Trigonal TiBiSc2O6 from first principles

This crystal was modelled from TiBiFe2O6 (R3; itself made from BiFeO3 by substitution) by replacing Fe by Sc.

How was it computed?
PBE: plane-wave DFT (Quantum ESPRESSO), gave the structure
PET-OMat-S: machine-learned potential, relaxed for itself
r2SCAN: meta-GGA DFT (VASP), at the PBE geometry

Computing times, on virtual CPUs of a shared server
Method | k-points | One run
PBE (Quantum ESPRESSO) | 7×7×7 | 4.1 min on 8 CPUs
r2SCAN (VASP) | 7×7×7 | not given
PET-OMat-S | n/a | under 1 s on 1 CPU
One run is the wall time to compute the 10-atom cell from scratch, at fixed geometry with those k-points, plus any analysis of its bands, orbitals and charges, which differs between methods.

Spin-orbit coupling is left out of the properties listed below, though the crystal holds Bi. The spins were started parallel, and another order may lie lower.

Where are the atoms?
The crystal is trigonal, R3 (No. 146, hexagonal axes), with a = 5.500 Å, c = 14.566 Å. Its sites are O 9b (0.3252, 0.3423, 0.2036), 9b (0.0273, 0.4293, 0.0506); Ti 3a (0, 0, 0.4837); Sc 3a (0, 0, 0.7949), 3a (0, 0, 0.2749); Bi 3a (0, 0, 0.0298). Sc has 6 O at 2.11 to 2.20 Å; Ti has 6 O at 1.93 to 2.11 Å; Bi has 3 O at 2.31 Å.

What does the calculation predict?
Band gap (eV): PBE gives 0.17, r2SCAN gives 0.58
Formation energy (eV/atom): PBE gives −2.721
Spin moment per atom (μB): PBE gives 0.10, r2SCAN gives 0.10
Volume per atom (Å³): PBE gives 12.72, PET-OMat-S gives 12.73
Bulk modulus (GPa): PET-OMat-S gives 131

The PBE gap is so narrow that the bands may be crossed or inverted.

What is known of its stability?
At 0 K, PET-OMat-S finds it unstable, with imaginary vibration in a supercell of 80 atoms (down to 124i cm⁻¹).